Crystal record: Li8Eu2Nd5Ge10 (Cmmm)

The starting structure is that of Li8Nd7Ge10 (Cmmm), with the Nd on one of its sites replaced by Eu.

VASP relaxed the atoms and the lattice in PBE+U, with PBE PAW potentials (Li_sv, Ge_d, Nd_3, Eu), a 520 eV cutoff, Gaussian smearing of 0.1 eV, U = 6 eV on Eu f and 6×4×4 k-points along the computed cell's own vectors. The spins are collinear and spin–orbit coupling is left out, so no moment has an orbital part. An atom's moment is the part within a sphere round it, so the atoms' moments needn't add up to the cell's. In a test, a search of spin orders like the one below ended with antiparallel spins for three in four known antiferromagnets, and with parallel ones for seven in eight ferromagnets.

Computing times, on virtual CPUs of a shared Intel Xeon server
Method | k-points | Work | Runs | Total CPU time
PBE+U (VASP) | 6×4×4 | 1 cell of 25 atoms, relaxed | 5 | 23 h
A total includes any relaxation, mostly from another method's geometry, and further runs for band edges, spin states, other properties or references, whose cells and meshes can differ.

The 4f electrons of Nd are frozen in the core, as in Nd³⁺, so no computed moment includes theirs. By Hund's rules the free ion has 3.27 μB, from spin and orbit together, and a crystal's field can lower that. The PBE+U formation energy is against the pure elements, each relaxed by the same method, and has no fitted corrections. In a test on known compounds, such values lay typically 0.05 eV per atom from measured enthalpies, and over 0.18 in one case of ten. It doesn't show whether the crystal is stable against other compounds.

The crystal is orthorhombic (Cmmm). Its 25-atom cell in fractional coordinates:
a, b, c = 4.459, 6.995, 17.269 Å; α, β, γ = 78.32°, 90°, 90°
Li 0.5 0.8852 0.851
Li 0.5 0.1148 0.149
Li 0.5 0.7362 0.149
Li 0.5 0.2638 0.851
Li 0 0.8309 0.7148
Li 0 0.1691 0.2852
Li 0 0.5457 0.2852
Li 0 0.4543 0.7148
Ge 0 0.037 0.5691
Ge 0 0.963 0.4309
Ge 0 0.606 0.4309
Ge 0 0.394 0.5691
Ge 0.5 0.3763 0.2474
Ge 0.5 0.6237 0.7526
Ge 0 0.0933 0.8134
Ge 0 0.9067 0.1866
Ge 0.5 0.6849 0
Ge 0.5 0.3151 0
Nd 0.5 0.1604 0.6791
Nd 0.5 0.8396 0.3209
Nd 0 0.4431 0.1138
Nd 0 0.5569 0.8862
Nd 0 0 0
Eu 0.5 0.2802 0.4396
Eu 0.5 0.7198 0.5604

Spin moments in μB, without the 4f electrons of Nd, in the same order of atoms:
PBE+U: 0.00 0.00 0.00 0.00 0.00 0.00 0.00 0.00 0.00 0.00 0.00 0.00 −0.01 0.01 0.00 0.00 0.00 0.00 0.00 0.00 0.00 0.00 0.00 6.71 −6.71

Property | Method and value
Net spin moment of the 25-atom cell, without the 4f electrons of Nd | PBE+U gives 0.00 μB
Formation energy | PBE+U gives −0.639 eV/atom
Volume | PBE+U gives 21.10 Å³ per atom

In PBE+U the state given has antiparallel spins that cancel, and no gap or one of under 0.1 eV. Its spins started with sizes of 7 μB on Eu. The crystal was first relaxed from a start with parallel spins, and one other pattern of signs was then tried at that geometry. That lay 2 meV per atom of Eu below the first state, so it was relaxed in its turn and is the one given. The first had parallel spins, with a net moment of 13.99 μB for this cell. So small a difference leaves the true order open. The relaxation kept the symmetry of the atoms and their starting spins. Any distortions of under 0.02 Å were then averaged out.